Co8Pt3 (C2/m)

The starting structure is a calculated one from the Alexandria database (agm005536338).

VASP relaxed the cell in PBEsol, with PBE PAW potentials (Co, Pt), a 450 eV cutoff, Gaussian smearing of 0.1 eV. That geometry also served for r2SCAN (VASP). A copy was also relaxed with the machine-learned potential SevenNet-0.

Computing times, on virtual CPUs of a shared AMD EPYC server
Method | k-points | One run
PBEsol (VASP) | 10×10×4 | not given
r2SCAN (VASP) | 10×10×4 | not given
SevenNet-0 | n/a | under 1 s on 1 CPU
PBEsol+DMFT (w2dynamics) | 10×10×10 | 26 min on 16 CPUs
One run is the wall time to compute the 11-atom cell from scratch, at fixed geometry with those k-points, plus any analysis of its bands, orbitals and charges, which differs between methods. DMFT's k-points and times are for primitive cells, which can have fewer atoms, and one run covers its bands and all the iterations of its loop.

The density of states is a broadened average over interpolated bands, and can be 20% or more from the value at the Fermi level itself. Bulk Co8Pt3 was computed with parallel spins. At its relaxed geometry under PBEsol, one antiparallel start ends about 165 meV per magnetic atom higher, and no other order was tried.

data_Co8Pt3
_symmetry_space_group_name_H-M 'C2/m'
_symmetry_Int_Tables_number 12
_cell_length_a 8.077
_cell_length_b 3.606
_cell_length_c 9.258
_cell_angle_alpha 90
_cell_angle_beta 105.56
_cell_angle_gamma 90
loop_
_atom_site_label
_atom_site_fract_x
_atom_site_fract_y
_atom_site_fract_z
Co1 0.1814 0 0.272
Co2 0.7274 0 0.0892
Co3 0.3583 0 0.5466
Co4 0.4552 0 0.1812
Pt1 0 0 0
Pt2 0.0933 0 0.642

Property | PBEsol | SevenNet-0 | r2SCAN
Formation energy (eV/atom) | −0.043 | −0.062 | n/a
Spin moment per atom (μB) | 1.34 | n/a | 1.47
Volume per atom (Å³) | 11.81 | 12.36 | n/a
Bulk modulus (GPa) | n/a | 181 | n/a
Density of states within 0.4 eV of E_F (states/eV per atom) | 1.14 | n/a | 0.84

It has no band gap in PBEsol, and the states at the Fermi level are mainly Co d. Dynamical mean-field theory (PBEsol+DMFT in w2dynamics; U = 7.3 eV and J = 0.88 eV on Co d) describes the paramagnet at 600 K. Such results depend on U and J. The paramagnet is a Fermi liquid. It has a mass enhancement of 2.3 and unscreened d moments of up to 0.9 μB.

At 0 K, SevenNet-0 finds no imaginary vibration in a supercell of 44 atoms.